Crystal record: AlGa5PAs2Sb3 (Pm)

AlGa5PAs2Sb3 was derived from Ga6PAs2Sb3 (Pm; itself made from GaAs by substitution) by replacing 16.7% of the Ga by Al in an ordered pattern.

How was it computed?
PBE: plane-wave DFT (VASP), gave the structure
HSE06: hybrid DFT (VASP), at the PBE geometry
PET-OMat-S: machine-learned potential, relaxed for itself

Computing times, on virtual CPUs of a shared server
Method | k-points | One run
PBE (VASP) | 5×6×2 | 4.5 min on 1 CPU
HSE06 (VASP) | 3×4×1 | 5.8 min on 4 CPUs
PET-OMat-S | n/a | under 1 s on 1 CPU
One run is the wall time to compute the 12-atom cell from scratch, at fixed geometry with those k-points, plus any analysis of its bands, orbitals and charges, which differs between methods.

The HSE06 k-mesh misses a band edge, which was reached by a step of 0.08 eV along the PBE bands. The formation energy's elemental references include orthorhombic P. A review of the runs doubts the band gap from HSE06 (VASP), as the step to a band edge, which was taken from another method's bands, may not hold here.

Where are the atoms?
The crystal is monoclinic (Pm). Its primitive cell in extended XYZ format, in Å:
12
Lattice="-0.0015 0 -5.9209 0 4.2064 0 12.6491 0 -0.0038" pbc="T T T"
P 6.35 0 -4.461
Al 0.137 0 -5.798
Ga 10.365 2.103 -2.848
Ga 8.222 0 -0.074
Ga 6.412 2.103 -3.136
Ga 4.34 0 -5.798
Ga 2.147 2.103 -3.045
As 8.295 2.103 -1.491
As 2.22 0 -4.435
Sb 0.002 2.103 -1.477
Sb 10.441 0 -4.453
Sb 4.304 2.103 -1.49

Al has 1 As at 2.49 and 3 Sb at 2.65 to 2.71 Å.

What does the calculation predict?
Property | PBE | HSE06 | PET-OMat-S
Band gap (eV) | 0.00 | 0.61 | n/a
Formation energy (eV/atom) | −0.235 | n/a | −0.225
Volume per atom (Å³) | 26.25 | n/a | 26.27
Bulk modulus (GPa) | n/a | n/a | 53

It has no band gap in PBE.

What is known of its stability?
At 0 K, PET-OMat-S finds no imaginary vibration in a supercell of 48 atoms. Its PBE energy of mixing from Ga6PAs2Sb3 and Al6PAs2Sb3 in the Pm structure is +9 meV/atom.